Relaxed structures: ScCuZnAl

In ScCuZnAl, one Sc atom in 8 was replaced by Ti, Mn or Y. All runs used one cell of 32 atoms, in which the atoms and the lattice relaxed.

ScCuZnAl (F-43m), relaxed in PBEsol:
{"group": "F-43m", "cell": {"a": 6.215}, "sites": [["Al", "4b", 0, 0, 0.5], ["Cu", "4d", 0.25, 0.25, 0.75], ["Sc", "4a", 0, 0, 0], ["Zn", "4c", 0.25, 0.25, 0.25]]}

Ti substituting for Sc in ScCuZnAl (F-43m), 1 in 8, relaxed in PBEsol:
{"group": "F-43m", "cell": {"a": 12.391}, "sites": [["Al", "4c", 0.25, 0.25, 0.25], ["Al", "4d", 0.25, 0.25, 0.75], ["Al", "24f", 0, 0, 0.2496], ["Cu", "16e", 0.1216, 0.1216, 0.1216], ["Cu", "16e", 0.1253, 0.1253, 0.6253], ["Sc", "4b", 0, 0, 0.5], ["Sc", "24g", 0.0002, 0.25, 0.25], ["Ti", "4a", 0, 0, 0], ["Zn", "16e", 0.1227, 0.1227, 0.8773], ["Zn", "16e", 0.1251, 0.1251, 0.3749]]}

Mn substituting for Sc in ScCuZnAl (F-43m), 1 in 8, spin-polarized, relaxed in PBEsol:
{"group": "F-43m", "cell": {"a": 12.383}, "sites": [["Al", "4c", 0.25, 0.25, 0.25], ["Al", "4d", 0.25, 0.25, 0.75], ["Al", "24f", 0, 0, 0.2498], ["Cu", "16e", 0.12, 0.12, 0.12], ["Cu", "16e", 0.125, 0.125, 0.625], ["Mn", "4a", 0, 0, 0], ["Sc", "4b", 0, 0, 0.5], ["Sc", "24g", 0.0013, 0.25, 0.75], ["Zn", "16e", 0.1188, 0.1188, 0.8812], ["Zn", "16e", 0.1252, 0.1252, 0.3748]]}

Y substituting for Sc in ScCuZnAl (F-43m), 1 in 8, relaxed in PBEsol:
{"group": "F-43m", "cell": {"a": 12.495}, "sites": [["Al", "4c", 0.25, 0.25, 0.25], ["Al", "4d", 0.25, 0.25, 0.75], ["Al", "24f", 0, 0, 0.2518], ["Cu", "16e", 0.1251, 0.1251, 0.6251], ["Cu", "16e", 0.1293, 0.1293, 0.1293], ["Sc", "4b", 0, 0, 0.5], ["Sc", "24g", 0.0002, 0.25, 0.25], ["Y", "4a", 0, 0, 0], ["Zn", "16e", 0.1251, 0.1251, 0.3749], ["Zn", "16e", 0.1285, 0.1285, 0.8715]]}
